Relaxed structures: BeCdHgS3

Films of BeCdHgS3 with (11-20) faces were cut to different thicknesses. Each has the bulk's composition, and bare surfaces. Indices refer to the conventional cell of the ordered crystal (P3m1). The in-plane lattice was held at the bulk's, and all atoms relaxed.

BeCdHgS3 (P3m1), relaxed in HSE06 (VASP):
{"group": "P3m1", "cell": {"a": 3.914, "c": 9.838}, "sites": [["Be", "1a", 0, 0, 0.996], ["Cd", "1b", "1/3", "2/3", 0.3121], ["Hg", "1c", "2/3", "1/3", 0.6751], ["S", "1a", 0, 0, 0.7882], ["S", "1b", "1/3", "2/3", 0.0564], ["S", "1c", "2/3", "1/3", 0.4223]]}

BeCdHgS3 (P3m1), relaxed in PBEsol (GPAW):
{"group": "P3m1", "cell": {"a": 3.878, "c": 9.789}, "sites": [["Be", "1a", 0, 0, 0.9986], ["Cd", "1b", "1/3", "2/3", 0.3113], ["Hg", "1c", "2/3", "1/3", 0.6732], ["S", "1a", 0, 0, 0.7891], ["S", "1b", "1/3", "2/3", 0.0571], ["S", "1c", "2/3", "1/3", 0.4207]]}

The (11-20) surface of BeCdHgS3 (P3m1), 3.9 Å film, relaxed in HSE06 (VASP):
12
Lattice="9.8374 0 0 0 6.7793 0 0 0 14.94" pbc="T T F"
S 5.561 5.874 6.151
S 2.048 3.39 6.261
S 9.177 1.418 6.897
Hg 3.27 5.437 6.98
Be 0.239 3.254 7.144
Cd 6.757 0.966 7.244
Cd 6.757 4.355 7.696
Be 0.239 6.643 7.796
Hg 3.27 2.047 7.96
S 9.177 4.808 8.043
S 2.048 0 8.679
S 5.561 2.484 8.789

The (11-20) surface of BeCdHgS3 (P3m1), 3.9 Å film, relaxed in PBEsol (GPAW):
12
Lattice="9.7893 0 0 0 6.7176 0 0 0 14.94" pbc="T T F"
S 2.032 3.377 6.234
S 5.545 5.816 6.157
S 9.121 1.386 6.839
Hg 3.264 5.405 7.017
Be 0.229 3.215 7.146
Cd 6.731 0.953 7.251
Cd 6.731 4.312 7.689
Be 0.229 6.574 7.794
Hg 3.264 2.046 7.923
S 9.121 4.745 8.101
S 2.032 0.019 8.706
S 5.545 2.458 8.783

The (11-20) surface of BeCdHgS3 (P3m1), 3.9 Å film, relaxed in r2SCAN (VASP):
12
Lattice="9.8822 0 0 0 6.7661 0 0 0 14.94" pbc="T T F"
S 5.589 5.851 6.143
S 2.048 3.392 6.249
S 9.212 1.419 6.893
Hg 3.298 5.435 7.002
Be 0.238 3.252 7.142
Cd 6.792 0.949 7.249
Cd 6.792 4.332 7.691
Be 0.238 6.636 7.798
Hg 3.298 2.052 7.938
S 9.212 4.802 8.047
S 2.048 0.009 8.691
S 5.589 2.468 8.797

The (11-20) surface of BeCdHgS3 (P3m1), 5.8 Å film, relaxed in HSE06 (VASP):
18
Lattice="9.8374 0 0 0 6.7793 0 0 0 16.8799" pbc="T T F"
S 1.977 3.381 6.237
S 5.766 5.638 6.21
Hg 3.372 5.37 6.638
S 9.277 1.315 6.686
Cd 6.817 1.019 6.766
Be 0.141 3.225 7.064
S 2.135 0.001 8.44
Be 0.088 0.355 8.44
Hg 2.897 2.392 8.44
S 5.505 2.37 8.44
Cd 6.622 4.64 8.44
S 9.212 4.579 8.44
Be 0.141 3.225 9.816
Cd 6.817 1.019 10.114
S 9.277 1.315 10.194
Hg 3.372 5.37 10.242
S 1.977 3.381 10.643
S 5.766 5.638 10.669

The (11-20) surface of BeCdHgS3 (P3m1), 5.8 Å film, relaxed in PBEsol (GPAW):
18
Lattice="9.7893 0 0 0 6.7176 0 0 0 16.8799" pbc="T T F"
S 1.968 3.348 6.219
S 5.764 5.586 6.214
S 9.224 1.289 6.695
Hg 3.382 5.32 6.683
Cd 6.792 1.003 6.831
Be 0.139 3.202 7.077
S 2.127 0.002 8.44
Be 0.043 0.217 8.44
Hg 2.855 2.407 8.44
S 5.462 2.38 8.44
Cd 6.578 4.633 8.44
S 9.157 4.606 8.44
Be 0.139 3.202 9.802
Cd 6.792 1.003 10.049
S 9.224 1.289 10.185
Hg 3.382 5.32 10.197
S 1.968 3.348 10.661
S 5.764 5.586 10.666

The (11-20) surface of BeCdHgS3 (P3m1), 5.8 Å film, relaxed in r2SCAN (VASP):
18
Lattice="9.8822 0 0 0 6.7661 0 0 0 16.8799" pbc="T T F"
S 1.975 3.38 6.22
S 5.806 5.624 6.204
S 9.312 1.31 6.683
Hg 3.414 5.344 6.652
Cd 6.854 1.017 6.792
Be 0.137 3.225 7.054
Be 0.081 0.327 8.44
Hg 2.892 2.402 8.44
S 5.514 2.378 8.44
Cd 6.655 4.643 8.44
S 9.25 4.582 8.44
S 2.14 6.764 8.44
Be 0.137 3.225 9.826
Cd 6.854 1.017 10.088
S 9.312 1.31 10.197
Hg 3.414 5.344 10.228
S 1.975 3.38 10.66
S 5.806 5.624 10.676

The (11-20) surface of BeCdHgS3 (P3m1), 7.8 Å film, relaxed in HSE06 (VASP):
24
Lattice="9.8374 0 0 0 6.7793 0 0 0 18.8199" pbc="T T F"
S 5.719 5.651 6.096
S 1.932 3.428 6.168
Hg 3.349 5.395 6.712
S 9.29 1.301 6.838
Cd 6.848 0.927 6.87
Be 0.189 3.211 7.184
Hg 3.072 2.294 8.098
Cd 6.663 4.592 8.205
Be 0.072 0.184 8.486
S 5.596 2.328 8.495
S 9.234 4.597 8.499
S 2.142 6.767 8.489
S 9.234 1.207 10.321
S 2.142 3.378 10.331
Be 0.072 3.574 10.334
S 5.596 5.718 10.325
Cd 6.663 1.202 10.615
Hg 3.072 5.683 10.722
Be 0.189 6.601 11.636
Cd 6.848 4.317 11.949
S 9.29 4.69 11.982
Hg 3.349 2.006 12.108
S 1.932 0.038 12.652
S 5.719 2.261 12.724

The (11-20) surface of BeCdHgS3 (P3m1), 7.8 Å film, relaxed in PBEsol (GPAW):
24
Lattice="9.7893 0 0 0 6.7176 0 0 0 18.8199" pbc="T T F"
S 5.717 5.605 6.111
S 1.922 3.385 6.152
Hg 3.364 5.322 6.746
S 9.233 1.275 6.838
Cd 6.816 0.908 6.957
Be 0.185 3.184 7.194
Hg 3.046 2.304 8.121
Cd 6.636 4.576 8.215
Be 0.047 0.123 8.481
S 5.566 2.337 8.522
S 9.179 4.584 8.509
S 2.131 6.704 8.485
S 9.179 1.225 10.311
S 2.131 3.345 10.335
Be 0.047 3.481 10.339
S 5.566 5.696 10.298
Cd 6.636 1.217 10.605
Hg 3.046 5.662 10.699
Be 0.185 6.543 11.626
Cd 6.816 4.267 11.863
S 9.233 4.634 11.982
Hg 3.364 1.963 12.074
S 1.922 0.027 12.668
S 5.717 2.246 12.709

The (11-20) surface of BeCdHgS3 (P3m1), 7.8 Å film, relaxed in r2SCAN (VASP):
24
Lattice="9.8822 0 0 0 6.7661 0 0 0 18.8199" pbc="T T F"
S 1.928 3.44 6.146
S 5.749 5.63 6.091
S 9.326 1.298 6.832
Hg 3.384 5.39 6.753
Cd 6.886 0.905 6.907
Be 0.184 3.212 7.17
Hg 3.093 2.289 8.05
Cd 6.699 4.578 8.201
Be 0.072 0.177 8.48
S 5.614 2.322 8.508
S 9.269 4.596 8.491
S 2.147 6.759 8.513
S 9.269 1.213 10.329
S 2.147 3.376 10.307
Be 0.072 3.56 10.34
S 5.614 5.705 10.312
Cd 6.699 1.195 10.619
Hg 3.093 5.672 10.77
Be 0.184 6.595 11.65
Cd 6.886 4.288 11.913
S 9.326 4.681 11.988
Hg 3.384 2.007 12.067
S 1.928 0.057 12.674
S 5.749 2.247 12.729
